Computed properties of RbCN (Cc)

This crystal was derived from KCN (Cc) by replacing K by Rb. Relaxed with PBEsol (ABINIT) in place of PBEsol (VASP), this cell has proportions that differ by 4%, so its geometry is uncertain.

How was it computed?
The geometry is from PBEsol (VASP, 520 eV cutoff) under symmetry constraints. Single-point runs followed with G0W0@r2SCAN (VASP). Values from the machine-learned potential PET-OMat-S follow a separate relaxation.

Computing times, on virtual CPUs of a shared Intel Xeon server
Method | k-points | One run
PBEsol (VASP) | 6×6×3 | not given
r2SCAN (Quantum ESPRESSO) | 6×6×3 | 3 min on 4 CPUs
mTASK (VASP) | 6×6×3 | not given
PBE0 (VASP) | 4×4×2 | not given
HSE06 (VASP) | 4×4×2 | not given
G0W0@r2SCAN (VASP) | 4×4×2 | not given
evGW0@PBEsol (VASP) | 4×4×2 | not given
G0W0+BSE (VASP) | 7×7×3 | not given
PET-OMat-S | n/a | under 1 s on 1 CPU
One run is the wall time to compute the 6-atom cell from scratch, at fixed geometry with those k-points, plus any analysis of its bands, orbitals and charges, which differs between methods. The time of a method with +BSE in its name includes its semilocal bands and screening, but not the run whose gap it borrows.

The G0W0@r2SCAN gap is rough, as its basis and k-mesh aren't fully converged. The formation energy's elemental references include diamond-cubic C.

Where are the atoms?
data_RbCN
_symmetry_space_group_name_H-M 'Cc'
_symmetry_Int_Tables_number 9
_cell_length_a 7.771
_cell_length_b 4.525
_cell_length_c 9.266
_cell_angle_alpha 90
_cell_angle_beta 106.94
_cell_angle_gamma 90
loop_
_atom_site_label
_atom_site_fract_x
_atom_site_fract_y
_atom_site_fract_z
C1 0.2337 0.7216 0.1985
N1 0.273 0.2151 0.8275
Rb1 0.4977 0.2768 0.4946

What does the calculation predict?
Property | Method and value
Band gap (eV) | PBEsol gives 5.26, G0W0@r2SCAN gives 9.25
Formation energy (eV/atom) | PBEsol gives −0.226, PET-OMat-S gives −0.347
Volume per atom (Å³) | PBEsol gives 25.98, PET-OMat-S gives 27.32
Bulk modulus (GPa) | PBEsol gives 10, PET-OMat-S gives 16

In PBEsol the valence edge is mainly C p and N p; the conduction edge is mainly C p and N p. The self-consistent evGW0@PBEsol in the program VASP gives a band gap of 9.37 eV. LDA in the program GPAW has no result, as its relaxation didn't settle in 14 steps. Excitons were added by the Bethe-Salpeter equation (G0W0+BSE, in VASP), on PBEsol bands moved rigidly to the gap of G0W0@r2SCAN. In tests, such excitons' binding energies lay up to 35% above those of published calculations. The ions are held still. In a polar crystal their screening weakens the real binding, at times severalfold if it is well under 1 eV. The equation's k-mesh and limited bands can put its refractive index 5% off, or 10% near the absorption edge. Too narrow a borrowed gap puts the excitons too low by as much, and an index too high. In G0W0+BSE, the lowest direct exciton's binding energy is 3.11 eV, the lowest bright exciton's energy is 6.30 eV and the mean refractive index at 589 nm is 1.47. The binding energy counts from the smallest direct gap, and that exciton is dark or weak.

What is known of its stability?
At 0 K, PBEsol finds a vibration that is very soft or unstable.